Relaxed structures: HfGeO4

In HfGeO4, every Ge atom was replaced by Si or Zr. Each began in the structure of HfGeO4, and the atoms and the lattice relaxed within its symmetry.

HfGeO4 (I41/a), relaxed in r2SCAN (our DFT code):
{"group": "I4_1/a", "origin": 2, "cell": {"a": 4.854, "c": 10.521}, "sites": [["Ge", "4a", 0, 0.25, 0.125], ["Hf", "4b", 0, 0.25, 0.625], ["O", "16f", 0.1725, 0.0183, 0.7933]]}

HfGeO4 (I41/a), relaxed in BLYP (SIESTA):
{"group": "I4_1/a", "origin": 2, "cell": {"a": 4.954, "c": 10.773}, "sites": [["Ge", "4a", 0, 0.25, 0.125], ["Hf", "4b", 0, 0.25, 0.625], ["O", "16f", 0.1768, 0.0206, 0.7928]]}

HfSiO4 (I41/a), relaxed in r2SCAN (our DFT code):
{"group": "I4_1/a", "origin": 2, "cell": {"a": 4.72, "c": 10.461}, "sites": [["Hf", "4b", 0, 0.25, 0.625], ["O", "16f", 0.1577, 0.0103, 0.7975], ["Si", "4a", 0, 0.25, 0.125]]}

HfSiO4 (I41/a), relaxed in BLYP (SIESTA):
{"group": "I4_1/a", "origin": 2, "cell": {"a": 4.79, "c": 10.673}, "sites": [["Hf", "4b", 0, 0.25, 0.625], ["O", "16f", 0.1604, 0.0111, 0.7979], ["Si", "4a", 0, 0.25, 0.125]]}

HfZrO4 (I41/a), relaxed in r2SCAN (our DFT code) (doubtful):
{"group": "I4_1/a", "origin": 2, "cell": {"a": 5.076, "c": 10.431}, "sites": [["Hf", "4b", 0, 0.25, 0.625], ["O", "16f", 0.2486, 0.4988, 0.7232], ["Zr", "4a", 0, 0.25, 0.125]]}

HfZrO4 (I41/a), relaxed in BLYP (SIESTA):
{"group": "I4_1/a", "origin": 2, "cell": {"a": 5.164, "c": 10.721}, "sites": [["Hf", "4b", 0, 0.25, 0.625], ["O", "16f", 0.2465, 0.4992, 0.7196], ["Zr", "4a", 0, 0.25, 0.125]]}

HfSiO4 (I41/a), held on the lattice of HfGeO4, relaxed in r2SCAN (our DFT code):
{"group": "I4_1/a", "origin": 2, "cell": {"a": 4.854, "c": 10.52}, "sites": [["Hf", "4b", 0, 0.25, 0.625], ["O", "16f", 0.1554, 0.0103, 0.7989], ["Si", "4a", 0, 0.25, 0.125]]}

HfSiO4 (I41/a), held on the lattice of HfGeO4, relaxed in BLYP (SIESTA):
{"group": "I4_1/a", "origin": 2, "cell": {"a": 4.954, "c": 10.773}, "sites": [["Hf", "4b", 0, 0.25, 0.625], ["O", "16f", 0.1585, 0.0117, 0.7998], ["Si", "4a", 0, 0.25, 0.125]]}
